Relaxed structures: Y4ZrSi3

In Y4ZrSi3, one Zr atom in 4 was replaced by V, Nb or Hf. All runs used one cell of 32 atoms, in which the atoms and the lattice relaxed.

Y4ZrSi3 (P-31m), relaxed in r2SCAN (VASP):
{"group": "P-31m", "cell": {"a": 8.343, "c": 6.226}, "sites": [["Si", "6k", 0, 0.3986, 0.724], ["Y", "2c", "1/3", "2/3", 0], ["Y", "6k", 0, 0.2455, 0.2563], ["Zr", "2d", "1/3", "2/3", 0.5]]}

Y4ZrSi3 (P-31m), relaxed in PBEsol (GPAW):
{"group": "P-31m", "cell": {"a": 8.262, "c": 6.123}, "sites": [["Si", "6k", 0, 0.4001, 0.7219], ["Y", "2c", "1/3", "2/3", 0], ["Y", "6k", 0, 0.2449, 0.2552], ["Zr", "2d", "1/3", "2/3", 0.5]]}

Y4ZrSi3 (P-31m), relaxed in optPBE-vdW (VASP):
{"group": "P-31m", "cell": {"a": 8.361, "c": 6.215}, "sites": [["Si", "6k", 0, 0.3984, 0.7262], ["Y", "2c", "1/3", "2/3", 0], ["Y", "6k", 0, 0.2447, 0.2554], ["Zr", "2d", "1/3", "2/3", 0.5]]}

V substituting for Zr in Y4ZrSi3 (P-31m), 1 in 4, spin-polarized, relaxed in r2SCAN (VASP):
{"group": "P312", "cell": {"a": 8.301, "c": 12.343}, "sites": [["Si", "6l", 0.0085, 0.4101, 0.0995], ["Si", "6l", 0.3989, 0.0003, 0.6142], ["V", "1c", "1/3", "2/3", 0], ["Y", "2h", "1/3", "2/3", 0.2413], ["Y", "2i", "2/3", "1/3", 0.2479], ["Y", "6l", 0.0012, 0.2464, 0.3786], ["Y", "6l", 0.2447, 0.0011, 0.8784], ["Zr", "1d", "1/3", "2/3", 0.5], ["Zr", "1e", "2/3", "1/3", 0], ["Zr", "1f", "2/3", "1/3", 0.5]]}

V substituting for Zr in Y4ZrSi3 (P-31m), 1 in 4, spin-polarized, relaxed in PBEsol (GPAW):
{"group": "P312", "cell": {"a": 8.222, "c": 12.154}, "sites": [["Si", "6l", 0.0002, 0.4001, 0.6132], ["Si", "6l", 0.0081, 0.41, 0.0998], ["V", "1c", "1/3", "2/3", 0], ["Y", "2h", "1/3", "2/3", 0.2421], ["Y", "2i", "2/3", "1/3", 0.2484], ["Y", "6l", 0.0012, 0.2457, 0.3778], ["Y", "6l", 0.2439, 0.0015, 0.8774], ["Zr", "1d", "1/3", "2/3", 0.5], ["Zr", "1e", "2/3", "1/3", 0], ["Zr", "1f", "2/3", "1/3", 0.5]]}

V substituting for Zr in Y4ZrSi3 (P-31m), 1 in 4, spin-polarized, relaxed in optPBE-vdW (VASP):
{"group": "P312", "cell": {"a": 8.332, "c": 12.325}, "sites": [["Si", "6l", 0.0006, 0.3985, 0.6151], ["Si", "6l", 0.0052, 0.4048, 0.1052], ["V", "1c", "1/3", "2/3", 0], ["Y", "2h", "1/3", "2/3", 0.2421], ["Y", "2i", "2/3", "1/3", 0.2492], ["Y", "6l", 0.001, 0.2456, 0.3775], ["Y", "6l", 0.2442, 0.0004, 0.878], ["Zr", "1d", "1/3", "2/3", 0.5], ["Zr", "1e", "2/3", "1/3", 0], ["Zr", "1f", "2/3", "1/3", 0.5]]}

Nb substituting for Zr in Y4ZrSi3 (P-31m), 1 in 4, relaxed in r2SCAN (VASP):
{"group": "P312", "cell": {"a": 8.323, "c": 12.37}, "sites": [["Nb", "1c", "1/3", "2/3", 0], ["Si", "6l", 0.0043, 0.4053, 0.104], ["Si", "6l", 0.3991, 0.0004, 0.6134], ["Y", "2h", "1/3", "2/3", 0.2448], ["Y", "2i", "2/3", "1/3", 0.2484], ["Y", "6l", 0.0001, 0.2454, 0.879], ["Y", "6l", 0.0009, 0.246, 0.3782], ["Zr", "1d", "1/3", "2/3", 0.5], ["Zr", "1e", "2/3", "1/3", 0], ["Zr", "1f", "2/3", "1/3", 0.5]]}

Nb substituting for Zr in Y4ZrSi3 (P-31m), 1 in 4, relaxed in PBEsol (GPAW):
{"group": "P312", "cell": {"a": 8.242, "c": 12.176}, "sites": [["Nb", "1c", "1/3", "2/3", 0], ["Si", "6l", 0.0054, 0.4072, 0.1027], ["Si", "6l", 0.4003, 0.0004, 0.6123], ["Y", "2h", "1/3", "2/3", 0.2456], ["Y", "2i", "2/3", "1/3", 0.2482], ["Y", "6l", 0.0009, 0.2454, 0.3778], ["Y", "6l", 0.2446, 0.0006, 0.878], ["Zr", "1d", "1/3", "2/3", 0.5], ["Zr", "1e", "2/3", "1/3", 0], ["Zr", "1f", "2/3", "1/3", 0.5]]}

Nb substituting for Zr in Y4ZrSi3 (P-31m), 1 in 4, relaxed in optPBE-vdW (VASP):
{"group": "P312", "cell": {"a": 8.345, "c": 12.346}, "sites": [["Nb", "1c", "1/3", "2/3", 0], ["Si", "6l", 0.0043, 0.4039, 0.1062], ["Si", "6l", 0.3986, 0.0003, 0.6142], ["Y", "2h", "1/3", "2/3", 0.2453], ["Y", "2i", "2/3", "1/3", 0.2485], ["Y", "6l", 0.0009, 0.2453, 0.3775], ["Y", "6l", 0.2449, 0.0002, 0.8785], ["Zr", "1d", "1/3", "2/3", 0.5], ["Zr", "1e", "2/3", "1/3", 0], ["Zr", "1f", "2/3", "1/3", 0.5]]}

Hf substituting for Zr in Y4ZrSi3 (P-31m), 1 in 4, relaxed in r2SCAN (VASP):
{"group": "P312", "cell": {"a": 8.331, "c": 12.447}, "sites": [["Hf", "1c", "1/3", "2/3", 0], ["Si", "6l", 0.0021, 0.4006, 0.1104], ["Si", "6l", 0.3988, 0.0001, 0.6122], ["Y", "2h", "1/3", "2/3", 0.2496], ["Y", "2i", "2/3", "1/3", 0.2497], ["Y", "6l", 0.0002, 0.2456, 0.3783], ["Y", "6l", 0.2454, 0.0005, 0.8782], ["Zr", "1d", "1/3", "2/3", 0.5], ["Zr", "1e", "2/3", "1/3", 0], ["Zr", "1f", "2/3", "1/3", 0.5]]}

Hf substituting for Zr in Y4ZrSi3 (P-31m), 1 in 4, relaxed in PBEsol (GPAW):
{"group": "P312", "cell": {"a": 8.253, "c": 12.248}, "sites": [["Hf", "1c", "1/3", "2/3", 0], ["Si", "6l", 0.0013, 0.4013, 0.11], ["Si", "6l", 0.4001, 0.0001, 0.6111], ["Y", "2h", "1/3", "2/3", 0.2499], ["Y", "2i", "2/3", "1/3", 0.2498], ["Y", "6l", 0.0001, 0.245, 0.3777], ["Y", "6l", 0.2449, 0.0004, 0.8776], ["Zr", "1d", "1/3", "2/3", 0.5], ["Zr", "1e", "2/3", "1/3", 0], ["Zr", "1f", "2/3", "1/3", 0.5]]}

Hf substituting for Zr in Y4ZrSi3 (P-31m), 1 in 4, relaxed in optPBE-vdW (VASP):
{"group": "P312", "cell": {"a": 8.352, "c": 12.426}, "sites": [["Hf", "1c", "1/3", "2/3", 0], ["Si", "6l", 0.0017, 0.3998, 0.1118], ["Si", "6l", 0.3984, 0.0001, 0.6132], ["Y", "2h", "1/3", "2/3", 0.2498], ["Y", "2i", "2/3", "1/3", 0.2497], ["Y", "6l", 0.0001, 0.2448, 0.3777], ["Y", "6l", 0.2447, 0.0005, 0.8776], ["Zr", "1d", "1/3", "2/3", 0.5], ["Zr", "1e", "2/3", "1/3", 0], ["Zr", "1f", "2/3", "1/3", 0.5]]}
